Crystal record: ZrMoNb2N4 (P-6m2)

This crystal was built from ZrTaNb2N4 (P-6m2; itself made from NbN by substitution) by replacing Ta by Mo.

Method
The geometry is from PBEsol (420 eV cutoff) under symmetry constraints. Values from the machine-learned potential PET-OMAD-S and r2SCAN follow a separate relaxation.

Computing times, on virtual CPUs of a shared Intel Xeon (Granite Rapids) server
Method | k-points | One run
PBEsol | 15×15×4 | 64 s on 1 CPU
r2SCAN | 15×15×4 | 39 s on 1 CPU
PET-OMAD-S | n/a | under 1 s on 1 CPU
One run is the wall time to compute the 8-atom cell from scratch, at fixed geometry with those k-points, plus any analysis of its bands, orbitals and charges, which differs between methods.

The density of states is a broadened average over interpolated bands, and can be 20% or more from the value at the Fermi level itself. The resistivity is only the part that phonons cause in a perfect, ordered crystal, by the Boltzmann equation with harmonic phonons and no thermal expansion. In tests, half of 39 compounds measured 1.2 to 2 times PBEsol's, in part from their defects. A third measured more, carbides often several times as much, and a few somewhat less. The mean over directions is the inverse of the mean conductivity, and is near a polycrystal's value.

Structure
data_ZrMoNb2N4
_symmetry_space_group_name_H-M 'P-6m2'
_symmetry_Int_Tables_number 187
_cell_length_a 2.984
_cell_length_b 2.984
_cell_length_c 10.967
_cell_angle_alpha 90
_cell_angle_beta 90
_cell_angle_gamma 120
loop_
_atom_site_label
_atom_site_fract_x
_atom_site_fract_y
_atom_site_fract_z
N1 0.6667 0.3333 0.1204
N2 0.6667 0.3333 0.367
Zr1 0 0 0.5
Nb1 0.3333 0.6667 0.2478
Mo1 0 0 0

Properties
Property | PBEsol | PET-OMAD-S | r2SCAN
Formation energy (eV/atom) | −1.184 | −1.233 | −1.150
Volume per atom (Å³) | 10.57 | 10.56 | 10.79
Resistivity from phonons at 300 K (mean over directions), in μΩ cm | 51.3 | n/a | n/a
Bulk modulus (GPa) | 324 | 288 | 315
Density of states at E_F (states/eV per atom) | 0.38 | n/a | 0.40

It has no band gap in PBEsol, and the states at the Fermi level are mainly Mo d, Nb d and Zr d.

Stability
At 0 K, PBEsol finds no imaginary vibration in a supercell of 144 atoms.